Computed properties of Mg2Nb (Fddd)

The starting structure is that of VSn2 (Fddd), with V replaced by Nb and Sn replaced by Mg.

Method
We optimised the atoms and lattice with plane-wave PBEsol in Quantum ESPRESSO, keeping the symmetry. For comparison we relaxed it with the machine-learned potential PET-OMat-S.

Computing times, on virtual CPUs of a shared server
Method | k-points | One run
PBEsol (Quantum ESPRESSO) | 6×6×6 | 4.8 min on 8 CPUs
PET-OMat-S | n/a | under 1 s on 1 CPU
One run is the wall time to compute the 12-atom cell from scratch, at fixed geometry with those k-points, plus any analysis of its bands, orbitals and charges, which differs between methods.

A machine-learned potential finds that this structure, once disturbed, distorts and gains at least 229 meV per atom. The density of states is a broadened average over interpolated bands, and can be 20% or more from the value at the Fermi level itself.

Structure
The crystal is orthorhombic (Fddd). Its primitive cell in fractional coordinates:
a, b, c = 5.135, 5.135, 11.186 Å; α, β, γ = 97.16°, 82.84°, 62.79°
Mg 0.9165 0.9165 0.5
Mg 0.5835 0.5835 0.5
Mg 0.3335 0.3335 0
Mg 0.6665 0.6665 0
Mg 0.318 0.182 0.364
Mg 0.182 0.318 0.636
Mg 0.932 0.068 0.136
Mg 0.068 0.932 0.864
Nb 0.6237 0.8763 0.7526
Nb 0.8763 0.6237 0.2474
Nb 0.6263 0.3737 0.7474
Nb 0.3737 0.6263 0.2526

Properties
Property | Method and value
Formation energy (eV/atom) | PBEsol gives 0.481, PET-OMat-S gives 0.449
Volume per atom (Å³) | PBEsol gives 21.22, PET-OMat-S gives 21.95
Density of states within 0.4 eV of E_F (states/eV per atom) | PBEsol gives 0.80

It has no band gap in PBEsol, and the states at the Fermi level are mainly Nb d.

Stability
At 0 K, PET-OMat-S finds it unstable, with imaginary vibration at the zone centre (down to 108i cm⁻¹). In PBEsol it is unstable against its elements.